Relaxed structures: Ti2VSi2Ge

In Ti2VSi2Ge, every Ti atom was replaced by Zr, Hf or Ta. Each began in the structure of Ti2VSi2Ge, and the atoms and the lattice relaxed within its symmetry.

Ti2VSi2Ge (Cmmm), relaxed in N12 (VASP):
{"group": "Cmmm", "cell": {"a": 3.514, "b": 4.307, "c": 11.115}, "sites": [["Ge", "2d", 0, 0, 0.5], ["Si", "4k", 0, 0, 0.1572], ["Ti", "4l", 0, 0.5, 0.3234], ["V", "2b", 0, 0.5, 0]]}

Ti2VSi2Ge (Cmmm), relaxed in HSE06 (our DFT code):
{"group": "Cmmm", "cell": {"a": 3.514, "b": 4.346, "c": 11.188}, "sites": [["Ge", "2d", 0, 0, 0.5], ["Si", "4k", 0, 0, 0.1568], ["Ti", "4l", 0, 0.5, 0.3226], ["V", "2b", 0, 0.5, 0]]}

Zr2VSi2Ge (Cmmm), spin-polarized, unstable to distortion according to a learned potential, relaxed in PBEsol (our DFT code):
{"group": "Cmmm", "cell": {"a": 3.917, "b": 4.535, "c": 10.888}, "sites": [["Ge", "2d", 0, 0, 0.5], ["Si", "4k", 0, 0, 0.1355], ["V", "2b", 0, 0.5, 0], ["Zr", "4l", 0, 0.5, 0.3131]]}

Zr2VSi2Ge (Cmmm), spin-polarized, unstable to distortion according to a learned potential, relaxed in N12 (VASP):
{"group": "Cmmm", "cell": {"a": 3.883, "b": 4.574, "c": 10.858}, "sites": [["Ge", "2d", 0, 0, 0.5], ["Si", "4k", 0, 0, 0.1373], ["V", "2b", 0, 0.5, 0], ["Zr", "4l", 0, 0.5, 0.3134]]}

Zr2VSi2Ge (Cmmm), spin-polarized, unstable to distortion according to a learned potential, relaxed in r2SCAN+rVV10 (our DFT code):
{"group": "Cmmm", "cell": {"a": 3.954, "b": 4.613, "c": 10.831}, "sites": [["Ge", "2d", 0, 0, 0.5], ["Si", "4k", 0, 0, 0.1336], ["V", "2b", 0, 0.5, 0], ["Zr", "4l", 0, 0.5, 0.3117]]}

Zr2VSi2Ge (Cmmm), spin-polarized, unstable to distortion according to a learned potential, relaxed in HSE06 (our DFT code):
{"group": "Cmmm", "cell": {"a": 3.892, "b": 4.729, "c": 10.84}, "sites": [["Ge", "2d", 0, 0, 0.5], ["Si", "4k", 0, 0, 0.1361], ["V", "2b", 0, 0.5, 0], ["Zr", "4l", 0, 0.5, 0.3125]]}

Hf2VSi2Ge (Cmmm), unstable to distortion according to a learned potential, relaxed in N12 (VASP):
{"group": "Cmmm", "cell": {"a": 3.76, "b": 4.572, "c": 11.006}, "sites": [["Ge", "2d", 0, 0, 0.5], ["Hf", "4l", 0, 0.5, 0.3166], ["Si", "4k", 0, 0, 0.1446], ["V", "2b", 0, 0.5, 0]]}

Hf2VSi2Ge (Cmmm), unstable to distortion according to a learned potential, relaxed in r2SCAN+rVV10 (our DFT code):
{"group": "Cmmm", "cell": {"a": 3.751, "b": 4.616, "c": 11.139}, "sites": [["Ge", "2d", 0, 0, 0.5], ["Hf", "4l", 0, 0.5, 0.3171], ["Si", "4k", 0, 0, 0.1455], ["V", "2b", 0, 0.5, 0]]}

Ta2VSi2Ge (Cmmm), unstable to distortion according to a learned potential, relaxed in N12 (VASP):
{"group": "Cmmm", "cell": {"a": 3.488, "b": 4.612, "c": 11.11}, "sites": [["Ge", "2d", 0, 0, 0.5], ["Si", "4k", 0, 0, 0.1508], ["Ta", "4l", 0, 0.5, 0.3207], ["V", "2b", 0, 0.5, 0]]}

Ta2VSi2Ge (Cmmm), unstable to distortion according to a learned potential, relaxed in r2SCAN+rVV10 (our DFT code):
{"group": "Cmmm", "cell": {"a": 3.496, "b": 4.587, "c": 11.198}, "sites": [["Ge", "2d", 0, 0, 0.5], ["Si", "4k", 0, 0, 0.1512], ["Ta", "4l", 0, 0.5, 0.3208], ["V", "2b", 0, 0.5, 0]]}

Ta2VSi2Ge (Cmmm), unstable to distortion according to a learned potential, relaxed in HSE06 (our DFT code):
{"group": "Cmmm", "cell": {"a": 3.477, "b": 4.633, "c": 11.193}, "sites": [["Ge", "2d", 0, 0, 0.5], ["Si", "4k", 0, 0, 0.1503], ["Ta", "4l", 0, 0.5, 0.3202], ["V", "2b", 0, 0.5, 0]]}

Hf2VSi2Ge (Cmmm), held on the lattice of Ti2VSi2Ge, relaxed in r2SCAN (our DFT code):
{"group": "Cmmm", "cell": {"a": 3.548, "b": 4.314, "c": 11.207}, "sites": [["Ge", "2d", 0, 0, 0.5], ["Hf", "4l", 0, 0.5, 0.3185], ["Si", "4k", 0, 0, 0.146], ["V", "2b", 0, 0.5, 0]]}

Hf2VSi2Ge (Cmmm), held on the lattice of Ti2VSi2Ge, relaxed in PBEsol (our DFT code):
{"group": "Cmmm", "cell": {"a": 3.523, "b": 4.281, "c": 11.174}, "sites": [["Ge", "2d", 0, 0, 0.5], ["Hf", "4l", 0, 0.5, 0.3187], ["Si", "4k", 0, 0, 0.1458], ["V", "2b", 0, 0.5, 0]]}

Hf2VSi2Ge (Cmmm), held on the lattice of Ti2VSi2Ge, relaxed in N12 (VASP):
{"group": "Cmmm", "cell": {"a": 3.514, "b": 4.307, "c": 11.115}, "sites": [["Ge", "2d", 0, 0, 0.5], ["Hf", "4l", 0, 0.5, 0.3198], ["Si", "4k", 0, 0, 0.1462], ["V", "2b", 0, 0.5, 0]]}

Hf2VSi2Ge (Cmmm), held on the lattice of Ti2VSi2Ge, relaxed in r2SCAN+rVV10 (our DFT code):
{"group": "Cmmm", "cell": {"a": 3.541, "b": 4.297, "c": 11.193}, "sites": [["Ge", "2d", 0, 0, 0.5], ["Hf", "4l", 0, 0.5, 0.3187], ["Si", "4k", 0, 0, 0.1462], ["V", "2b", 0, 0.5, 0]]}

Hf2VSi2Ge (Cmmm), held on the lattice of Ti2VSi2Ge, relaxed in HSE06 (our DFT code):
{"group": "Cmmm", "cell": {"a": 3.513, "b": 4.346, "c": 11.189}, "sites": [["Ge", "2d", 0, 0, 0.5], ["Hf", "4l", 0, 0.5, 0.3189], ["Si", "4k", 0, 0, 0.1456], ["V", "2b", 0, 0.5, 0]]}
